Cubic La7Zn from first principles

La7Zn was built from La7In (Fm-3m) by replacing In by Zn.

Structure relaxed by r2SCAN in our DFT code. Relaxed separately: PBEsol (Quantum ESPRESSO), the machine-learned potential SevenNet-0 and mBEEF (VASP).

Computing times, on virtual CPUs of a shared AMD EPYC server
Method | k-points | One run
r2SCAN (our DFT code) | 6×6×6 | 41 s on 1 CPU
r2SCAN (VASP) | 6×6×6 | not given
PBEsol (Quantum ESPRESSO) | 6×6×6 | not given
LAK (VASP) | 6×6×6 | not given
mBEEF (VASP) | 6×6×6 | not given
HSE06 (our DFT code) | 5×5×5 | 32 s on 4 CPUs
SevenNet-0 | n/a | under 1 s on 1 CPU
One run is the wall time to compute the 8-atom cell from scratch, at fixed geometry with those k-points, plus any analysis of its bands, orbitals and charges, which differs between methods.

A machine-learned potential finds that this structure, once disturbed, distorts and gains at least 12 meV per atom. mBEEF is a meta-GGA that was fitted to molecules, solids and adsorption together. The density of states is a broadened average over interpolated bands, and can be 20% or more from the value at the Fermi level itself.

{"space_group": "Fm-3m (No. 225)", "abc_angstrom": [10.185, 10.185, 10.185], "angles": [90, 90, 90], "sites": [["Zn", "4b", 0, 0, 0.5], ["La", "4a", 0, 0, 0], ["La", "24d", 0, 0.25, 0.25]]}

Property | Method and value
Formation energy (eV/atom) | r2SCAN gives −0.024, PBEsol gives −0.028, SevenNet-0 gives −0.005, mBEEF gives −0.035
Volume per atom (Å³) | r2SCAN gives 33.01, PBEsol gives 30.93, SevenNet-0 gives 34.12, mBEEF gives 32.18
Bulk modulus (GPa) | SevenNet-0 gives 27
Density of states at E_F (states/eV per atom) | r2SCAN gives 1.03, PBEsol gives 0.99, mBEEF gives 1.03

It has no band gap in r2SCAN, and the states at the Fermi level are mainly La d. It has none in HSE06 either. With 8×8×8 k-points in place of 6×6×6, r2SCAN gives a density of states at E_F of 1.12 states/eV per atom. LDA in the program GPAW has no result, as it didn't converge within the allowed steps.

At 0 K, SevenNet-0 finds it unstable, with imaginary vibration at the zone centre (down to 57i cm⁻¹).